Relaxed structures: SnS2

The crystal structure of SnS2 was changed from Fd-3m to P63mc, octahedral (1T), trigonal prismatic (2H) or I-42d. The composition was held, and the atoms and the lattice relaxed within each structure's symmetry.

SnS2 (Fd-3m), relaxed in PBE+D3(BJ) (VASP):
{"group": "Fd-3m", "origin": 2, "cell": {"a": 10.351}, "sites": [["S", "32e", 0.0008, 0.0008, 0.2492], ["Sn", "16c", 0, 0, 0]]}

SnS2 (Fd-3m), relaxed in PBE+D3 (GPAW):
{"group": "Fd-3m", "origin": 2, "cell": {"a": 10.405}, "sites": [["S", "32e", 0.0015, 0.0015, 0.2485], ["Sn", "16c", 0, 0, 0]]}

SnS2 (P63mc), relaxed in PBE+D3 (GPAW):
{"group": "P6_3mc", "cell": {"a": 3.678, "c": 11.916}, "sites": [["S", "2a", 0, 0, 0.001], ["S", "2b", "1/3", "2/3", 0.249], ["Sn", "2b", "1/3", "2/3", 0.625]]}

SnS2 (P-3m1), relaxed in PBE+D3 (GPAW):
{"group": "P-3m1", "cell": {"a": 3.678, "c": 5.955}, "sites": [["S", "2d", "1/3", "2/3", 0.2481], ["Sn", "1a", 0, 0, 0]]}

SnS2 (P63/mmc), unstable to distortion according to a learned potential, relaxed in PBE+D3(BJ) (VASP):
{"group": "P6_3/mmc", "cell": {"a": 3.587, "c": 11.887}, "sites": [["S", "4f", "1/3", "2/3", 0.6144], ["Sn", "2c", "1/3", "2/3", 0.25]]}

SnS2 (P63/mmc), unstable to distortion according to a learned potential, relaxed in PBE+D3 (GPAW):
{"group": "P6_3/mmc", "cell": {"a": 3.599, "c": 12.141}, "sites": [["S", "4f", "1/3", "2/3", 0.6173], ["Sn", "2c", "1/3", "2/3", 0.25]]}

SnS2 (P63/mmc), unstable to distortion according to a learned potential, relaxed in LDA (CP2K):
{"group": "P6_3/mmc", "cell": {"a": 3.587, "c": 11.112}, "sites": [["S", "4f", "1/3", "2/3", 0.6056], ["Sn", "2c", "1/3", "2/3", 0.25]]}

SnS2 (I-42d), relaxed in PBE+D3(BJ) (VASP):
{"group": "I-42d", "cell": {"a": 5.503, "c": 10.483}, "sites": [["S", "8d", 0.2271, 0.25, 0.625], ["Sn", "4a", 0, 0, 0]]}

SnS2 (I-42d), relaxed in PBE+D3 (GPAW):
{"group": "I-42d", "cell": {"a": 5.643, "c": 10.346}, "sites": [["S", "8d", 0.2365, 0.25, 0.625], ["Sn", "4a", 0, 0, 0]]}

SnS2 (I-42d), relaxed in r2SCAN+rVV10 (VASP):
{"group": "I-42d", "cell": {"a": 5.603, "c": 10.319}, "sites": [["S", "8d", 0.2363, 0.25, 0.625], ["Sn", "4a", 0, 0, 0]]}

SnS2 (I-42d), relaxed in LDA (CP2K):
{"group": "I-42d", "cell": {"a": 5.389, "c": 10.344}, "sites": [["S", "8d", 0.2238, 0.25, 0.625], ["Sn", "4a", 0, 0, 0]]}
